Relaxed structures: ScMnFe4

One point defect at a time was put into ScMnFe4: Mn vacancy; Fe-on-Mn antisite; Sc-on-Fe antisite. The perfect cell has 24 atoms. Its lattice was held, and the atoms relaxed.

A neutral Mn vacancy in ScMnFe4 (F-43m), 24-atom cell, spin-polarized, relaxed in r2SCAN:
{"group": "P-43m", "cell": {"a": 6.952}, "sites": [["Fe", "4e", 0.1252, 0.1252, 0.1252], ["Fe", "12i", 0.1126, 0.369, 0.369], ["Mn", "3d", 0, 0, 0.5], ["Sc", "4e", 0.2513, 0.2513, 0.7487]]}

A neutral Mn vacancy in ScMnFe4 (F-43m), 24-atom cell, spin-polarized, relaxed in PBEsol:
{"group": "P-43m", "cell": {"a": 6.692}, "sites": [["Fe", "4e", 0.1243, 0.1243, 0.1243], ["Fe", "12i", 0.1197, 0.3706, 0.3706], ["Mn", "3d", 0, 0, 0.5], ["Sc", "4e", 0.2581, 0.2581, 0.7419]]}

A neutral Mn vacancy in ScMnFe4 (F-43m), 24-atom cell, spin-polarized, relaxed in r2SCAN+rVV10:
{"group": "P-43m", "cell": {"a": 6.922}, "sites": [["Fe", "4e", 0.1251, 0.1251, 0.1251], ["Fe", "12i", 0.1131, 0.369, 0.369], ["Mn", "3d", 0, 0, 0.5], ["Sc", "4e", 0.2519, 0.2519, 0.7481]]}

A neutral Fe-on-Mn antisite in ScMnFe4 (F-43m), 24-atom cell, spin-polarized, relaxed in r2SCAN:
{"group": "P-43m", "cell": {"a": 6.952}, "sites": [["Fe", "1b", 0.5, 0.5, 0.5], ["Fe", "4e", 0.1249, 0.1249, 0.1249], ["Fe", "12i", 0.1276, 0.376, 0.376], ["Mn", "3d", 0, 0, 0.5], ["Sc", "4e", 0.2512, 0.2512, 0.7488]]}

A neutral Fe-on-Mn antisite in ScMnFe4 (F-43m), 24-atom cell, spin-polarized, relaxed in PBEsol:
{"group": "P-43m", "cell": {"a": 6.692}, "sites": [["Fe", "1b", 0.5, 0.5, 0.5], ["Fe", "4e", 0.126, 0.126, 0.126], ["Fe", "12i", 0.1262, 0.3749, 0.3749], ["Mn", "3d", 0, 0, 0.5], ["Sc", "4e", 0.2498, 0.2498, 0.7502]]}

A neutral Fe-on-Mn antisite in ScMnFe4 (F-43m), 24-atom cell, spin-polarized, relaxed in r2SCAN+rVV10:
{"group": "P-43m", "cell": {"a": 6.922}, "sites": [["Fe", "1b", 0.5, 0.5, 0.5], ["Fe", "4e", 0.125, 0.125, 0.125], ["Fe", "12i", 0.1274, 0.3759, 0.3759], ["Mn", "3d", 0, 0, 0.5], ["Sc", "4e", 0.2511, 0.2511, 0.7489]]}

A neutral Sc-on-Fe antisite in ScMnFe4 (F-43m), 24-atom cell, spin-polarized, relaxed in r2SCAN:
{"group": "R3m", "cell": {"a": 9.832, "c": 12.041}, "sites": [["Fe", "9b", 0.0026, 0.5013, 0.6248], ["Fe", "9b", 0.084, 0.168, 0.7991], ["Fe", "9b", 0.1701, 0.0851, 0.4493], ["Fe", "18c", 0.0824, 0.4149, 0.7924], ["Mn", "3a", 0, 0, 0.2478], ["Mn", "9b", 0.173, 0.346, 0.5819], ["Sc", "3a", 0, 0, 0.0051], ["Sc", "3a", 0, 0, 0.6221], ["Sc", "9b", 0.012, 0.506, 0.0018]]}

A neutral Sc-on-Fe antisite in ScMnFe4 (F-43m), 24-atom cell, spin-polarized, relaxed in PBEsol:
{"group": "R3m", "cell": {"a": 9.464, "c": 11.591}, "sites": [["Fe", "9b", 0.0019, 0.501, 0.6241], ["Fe", "9b", 0.0844, 0.1688, 0.7993], ["Fe", "9b", 0.1682, 0.0841, 0.4492], ["Fe", "18c", 0.0836, 0.4157, 0.7923], ["Mn", "3a", 0, 0, 0.2472], ["Mn", "9b", 0.1705, 0.341, 0.5841], ["Sc", "3a", 0, 0, 0.0041], ["Sc", "3a", 0, 0, 0.6225], ["Sc", "9b", 0.0076, 0.5038, 0.0009]]}

A neutral Sc-on-Fe antisite in ScMnFe4 (F-43m), 24-atom cell, spin-polarized, relaxed in r2SCAN+rVV10:
{"group": "R3m", "cell": {"a": 9.789, "c": 11.989}, "sites": [["Fe", "9b", 0.0026, 0.5013, 0.6248], ["Fe", "9b", 0.084, 0.1681, 0.7988], ["Fe", "9b", 0.17, 0.085, 0.4496], ["Fe", "18c", 0.0824, 0.415, 0.7923], ["Mn", "3a", 0, 0, 0.2479], ["Mn", "9b", 0.1728, 0.3456, 0.582], ["Sc", "3a", 0, 0, 0.005], ["Sc", "3a", 0, 0, 0.6221], ["Sc", "9b", 0.0116, 0.5058, 0.0018]]}
